Relaxed structures: NbWTe4

In NbWTe4, one Te atom in 24 (site 2 of 4) was replaced by P or I. All runs used one cell of 36 atoms, in which the atoms and the lattice relaxed.

NbWTe4 (Cm), relaxed in PBE+D3(BJ):
{"group": "Cm", "cell": {"a": 13.522, "b": 3.585, "c": 6.195, "beta": 99.01}, "sites": [["Nb", "2a", 0.4991, 0, 0.4847], ["Te", "2a", 0.1304, 0.5, 0.8799], ["Te", "2a", 0.1395, 0, 0.3792], ["Te", "2a", 0.3582, 0.5, 0.2823], ["Te", "2a", 0.3675, 0, 0.7907], ["W", "2a", 0.4993, 0.5, 0.0145]]}

P substituting for Te (site 2 of 4) in NbWTe4 (Cm), 1 in 24, relaxed in PBE+D3(BJ):
36
Lattice="5.8689 -5.359 6.0248 -5.8689 -5.359 -6.0248 7.6094 5.359 -6.2048" pbc="T T T"
W 1.74 0 -12.059
P 2.934 0 -10.003
Nb 1.338 -1.736 -9.304
Te 5.986 0 -7.476
Te 6.019 -3.573 -7.444
Te -0.717 -1.794 -7.37
Te 6.019 3.573 -7.444
Te 2.751 -1.782 -6.899
W 7.598 -1.762 -6.116
W 7.598 1.762 -6.116
W 0.858 -3.573 -5.998
W 0.864 0 -6.044
Te 5.384 -5.359 -4.463
Te 5.459 -1.792 -4.456
Te 5.459 1.792 -4.456
Te -1.314 -3.599 -4.353
Te 9.183 -1.81 -3.913
Te 9.183 1.81 -3.913
Te 2.45 -7.146 -3.813
Te 2.45 -3.572 -3.813
Te 2.417 0 -3.822
Nb 7.206 -3.623 -3.28
Nb 7.196 0 -3.252
Nb 0.442 -1.815 -3.151
Nb 0.456 -5.359 -3.144
Te 5.152 -3.565 -1.346
Te 5.148 0 -1.341
Te 8.62 -3.577 -0.874
Te 8.613 0 -0.853
Te 1.897 -5.359 -0.757
Te 1.868 -8.939 -0.74
Te 1.868 -1.779 -0.74
W 6.727 -1.786 0.026
Te 4.599 -5.359 1.672
Te 4.554 -1.76 1.672
Nb 6.311 -3.544 2.874

P substituting for Te (site 2 of 4) in NbWTe4 (Cm), 1 in 24, relaxed in r2SCAN+rVV10:
36
Lattice="6.1146 -5.4254 6.122 -6.1146 -5.4254 -6.122 7.8688 5.4254 -6.2471" pbc="T T T"
W 1.737 0 -12.186
P 2.893 0 -10.129
Nb 1.339 -1.746 -9.419
Te 6.291 -3.615 -7.493
Te 6.28 0 -7.52
Te 6.291 3.615 -7.493
Te -0.693 -1.813 -7.437
Te 2.741 -1.797 -6.98
W 7.854 -1.795 -6.153
W 7.854 1.795 -6.153
W 0.873 -3.612 -6.063
W 0.871 0 -6.105
Te 5.621 -5.425 -4.487
Te 5.727 -1.813 -4.478
Te 5.727 1.813 -4.478
Te -1.282 -3.636 -4.402
Te 2.45 -7.239 -3.866
Te 2.45 -3.612 -3.866
Te 9.426 -1.839 -3.942
Te 2.418 0 -3.873
Te 9.426 1.839 -3.942
Nb 7.453 -3.68 -3.297
Nb 7.458 0 -3.28
Nb 0.47 -5.425 -3.197
Nb 0.451 -1.832 -3.186
Te 5.421 -3.612 -1.315
Te 5.432 0 -1.316
Te 8.856 -3.628 -0.858
Te 1.87 -5.425 -0.764
Te 8.85 0 -0.842
Te 1.85 -9.057 -0.743
Te 1.85 -1.794 -0.743
W 6.988 -1.814 0.059
Te 4.863 -5.425 1.725
Te 4.833 -1.79 1.72
Nb 6.566 -3.593 2.936

I substituting for Te (site 2 of 4) in NbWTe4 (Cm), 1 in 24, relaxed in PBE+D3(BJ):
36
Lattice="5.8946 -5.3791 6.0468 -5.8946 -5.3791 -6.0468 7.6457 5.3791 -6.2303" pbc="T T T"
I 3.283 0 -9.987
Nb 1.302 -1.808 -9.256
Te 6.017 -3.592 -7.497
Te 6.043 0 -7.473
Te 6.017 3.592 -7.497
Te -0.753 -1.79 -7.391
Te 2.757 -1.795 -6.885
W 7.622 -5.379 -6.201
W 7.625 -1.823 -6.159
W 7.625 1.823 -6.159
W 0.858 -3.588 -6.083
Te 5.512 -5.379 -4.462
Te 5.497 -1.797 -4.456
Te 5.497 1.797 -4.456
Te -1.261 -3.568 -4.378
Te 9.183 -1.786 -3.934
Te 2.44 0 -3.851
Te 9.183 1.786 -3.934
Te 2.411 -7.176 -3.848
Te 2.411 -3.583 -3.848
Nb 0.435 -5.379 -3.156
Nb 7.197 -3.572 -3.21
Nb 7.204 0 -3.223
Nb 0.44 -1.765 -3.144
Te 5.142 -3.589 -1.345
Te 5.144 0 -1.348
Te 8.655 0 -0.85
Te 1.888 -8.964 -0.774
Te 1.858 -5.379 -0.761
Te 8.652 -3.584 -0.838
Te 1.888 -1.794 -0.774
W 6.748 -5.379 -0.018
W 6.753 -1.791 -0.036
Te 4.603 -5.379 1.666
Te 4.633 -1.811 1.669
Nb 6.335 -3.614 2.903

I substituting for Te (site 2 of 4) in NbWTe4 (Cm), 1 in 24, relaxed in r2SCAN+rVV10:
36
Lattice="6.178 -5.4317 6.1345 -6.178 -5.4317 -6.1345 7.9533 5.4317 -6.2622" pbc="T T T"
I 3.314 0 -10.095
Nb 1.322 -1.844 -9.363
Te 6.347 -3.626 -7.534
Te -0.716 -1.806 -7.455
Te 6.373 0 -7.516
Te 6.347 3.626 -7.534
Te 2.743 -1.809 -6.951
W 7.932 -5.432 -6.237
W 7.927 -1.838 -6.169
W 7.927 1.838 -6.169
W 0.862 -3.62 -6.123
Te 5.84 -5.432 -4.477
Te 5.799 -1.808 -4.471
Te 5.799 1.808 -4.471
Te -1.252 -3.602 -4.418
Te 2.414 -7.255 -3.894
Te 2.414 -3.609 -3.894
Te 9.491 -1.799 -3.948
Te 2.466 0 -3.894
Te 9.491 1.799 -3.948
Nb 0.448 -5.432 -3.213
Nb 7.501 -3.588 -3.229
Nb 0.446 -1.759 -3.198
Nb 7.508 0 -3.239
Te 5.462 -3.625 -1.321
Te 5.462 0 -1.32
Te 1.868 -9.047 -0.787
Te 1.837 -5.432 -0.77
Te 8.921 -3.623 -0.816
Te 1.868 -1.816 -0.787
Te 8.926 0 -0.824
W 7.04 -1.812 0.012
W 7.031 -5.432 0.053
Te 4.871 -5.432 1.707
Te 4.926 -1.83 1.717
Nb 6.624 -3.672 2.936
